Y3Fe2Au (P4/mmm)

This crystal was built from Y3Ru2Au (P4/mmm) by replacing Ru by Fe.

How was it computed?
The geometry is from PBEsol (our DFT code, 420 eV cutoff) under symmetry constraints. Values from the hybrid HSE06 (our DFT code) and the machine-learned potential PET-OMat-S follow a separate relaxation.

Computing times, on virtual CPUs of a shared AMD EPYC server
Method | k-points | One run
PBEsol (our DFT code) | 12×12×4 | 73 s on 1 CPU
r2SCAN (VASP) | 12×12×4 | not given
HSE06 (our DFT code) | 10×10×3 | 50 s on 8 CPUs
HSEsol (our DFT code) | 10×10×3 | 65 s on 8 CPUs
PET-OMat-S | n/a | under 1 s on 1 CPU
PBEsol+DMFT (w2dynamics) | 12×12×4 | not given
One run is the wall time to compute the 6-atom cell from scratch, at fixed geometry with those k-points, plus any analysis of its bands, orbitals and charges, which differs between methods. DMFT's k-points and times are for primitive cells, which can have fewer atoms, and one run covers its bands and all the iterations of its loop.

HSE06 tends to make a metal's bands too wide and its moments too large, so a GGA is often nearer to measurement. The density of states is a broadened average over interpolated bands, and can be 20% or more from the value at the Fermi level itself. Bulk Y3Fe2Au was computed with parallel spins. At its relaxed geometry under PBEsol, the lower of two antiparallel starts ends within 15 meV per magnetic atom, so the true order is left open. A review of the runs doubts the volume per atom, spin moment per atom, density of states, bulk modulus and shear modulus from PBEsol (our DFT code) and PBEsol+DMFT (w2dynamics), as the cell's symmetry or starting geometry may have kept it from a lower structure.

Where are the atoms?
data_Y3Fe2Au
_symmetry_space_group_name_H-M 'P4/mmm'
_symmetry_Int_Tables_number 123
_cell_length_a 3.517
_cell_length_b 3.517
_cell_length_c 9.879
_cell_angle_alpha 90
_cell_angle_beta 90
_cell_angle_gamma 90
loop_
_atom_site_label
_atom_site_fract_x
_atom_site_fract_y
_atom_site_fract_z
Y1 0 0 0
Y2 0 0 0.3196
Fe1 0.5 0.5 0.1347
Au1 0.5 0.5 0.5

What is known of its stability?
At 0 K, PBEsol finds no imaginary vibration at the zone centre.

What does the calculation predict?
Property | Method and value
Formation energy (eV/atom) | PBEsol gives −0.137, PET-OMat-S gives −0.175
Spin moment per atom (μB) | PBEsol gives 0.59, HSE06 gives 1.07
Volume per atom (Å³) | PBEsol gives 20.37, PET-OMat-S gives 21.30
Bulk modulus (GPa) | PBEsol gives 59, PET-OMat-S gives 72
Density of states at E_F (states/eV per atom) | PBEsol gives 0.93, HSE06 gives 0.51
Shear modulus (GPa) | PBEsol gives 25, PET-OMat-S gives 30

It has no band gap in PBEsol. It has none in HSE06 or HSEsol either. Dynamical mean-field theory (PBEsol+DMFT in w2dynamics; U = 6.6 eV and J = 0.82 eV on Fe d) describes the paramagnet at 600 K. Such results depend on U and J. The paramagnet is a metal whose quasiparticles are damped, so its mass enhancement is rough. It has a mass enhancement of 3.1 and unscreened d moments of up to 1.5 μB.